Relaxed structures: In2SSe2

In In2SSe2, every In atom was replaced by Al, Ga or Sb. Each began in the structure of In2SSe2, and the atoms and the lattice relaxed within its symmetry.

In2SSe2 (P-3m1), unstable to distortion according to a learned potential, relaxed in rev-vdW-DF2 (VASP):
{"group": "P-3m1", "cell": {"a": 3.935, "c": 9.375}, "sites": [["In", "2d", "1/3", "2/3", 0.1882], ["S", "1a", 0, 0, 0], ["Se", "2d", "1/3", "2/3", 0.6651]]}

Sb2SSe2 (P-3m1), held on the lattice of In2SSe2, relaxed in r2SCAN+D3(BJ) (VASP):
{"group": "P-3m1", "cell": {"a": 3.905, "c": 9.406}, "sites": [["S", "1a", 0, 0, 0], ["Sb", "2d", "1/3", "2/3", 0.8144], ["Se", "2d", "1/3", "2/3", 0.3536]]}

Sb2SSe2 (P-3m1), held on the lattice of In2SSe2, relaxed in rev-vdW-DF2 (VASP):
{"group": "P-3m1", "cell": {"a": 3.935, "c": 9.375}, "sites": [["S", "1a", 0, 0, 0], ["Sb", "2d", "1/3", "2/3", 0.1867], ["Se", "2d", "1/3", "2/3", 0.6421]]}
